Relaxed structures: KAlMo2O8

Films of KAlMo2O8 with (10-10) faces were cut to different thicknesses. Each has the bulk's composition, and bare surfaces. Indices refer to the conventional cell of the ordered crystal (P-3m1). The in-plane lattice was held at the bulk's, and all atoms relaxed.

KAlMo2O8 (P-3m1), relaxed in PBE (GPAW):
{"group": "P-3m1", "cell": {"a": 5.602, "c": 7.327}, "sites": [["Al", "1a", 0, 0, 0], ["K", "1b", 0, 0, 0.5], ["Mo", "2d", "1/3", "2/3", 0.7707], ["O", "2d", "1/3", "2/3", 0.5354], ["O", "6i", 0.1588, 0.3176, 0.8457]]}

The (10-10) surface of KAlMo2O8 (P-3m1), 4.9 Å film, relaxed in PBE (GPAW):
12
Lattice="5.6024 0 0 0 7.3265 0 0 0 16.2382" pbc="T T F"
O 0 7.07 4.667
Mo 0 7.29 6.333
O 2.801 1.334 6.951
O 1.356 6.404 6.995
O 4.246 6.404 6.995
Al 2.801 0 8.119
K 2.801 3.663 8.119
O 1.356 0.923 9.243
O 4.246 0.923 9.243
O 2.801 5.993 9.287
Mo 0 0.036 9.905
O 0 0.257 11.571

The (10-10) surface of KAlMo2O8 (P-3m1), 9.7 Å film, relaxed in PBE (GPAW):
24
Lattice="5.6024 0 0 0 7.3265 0 0 0 21.0954" pbc="T T F"
O 0 6.747 4.879
Mo 0 7.022 6.533
O 2.801 1.139 6.825
O 1.395 6.178 7.176
O 4.208 6.178 7.176
K 2.801 3.612 7.678
Al 2.801 7.289 8.142
O 1.417 0.834 9.158
O 4.185 0.834 9.158
O 0 3.278 9.427
O 2.801 5.846 9.414
Mo 0 1.619 9.891
Mo 2.801 5.707 11.204
O 0 1.48 11.681
O 2.801 4.049 11.668
O 1.384 6.492 11.938
O 4.218 6.492 11.938
Al 0 0.038 12.954
K 0 3.714 13.417
O 1.407 1.149 13.919
O 4.196 1.149 13.919
O 0 6.188 14.271
Mo 2.801 0.304 14.562
O 2.801 0.579 16.216
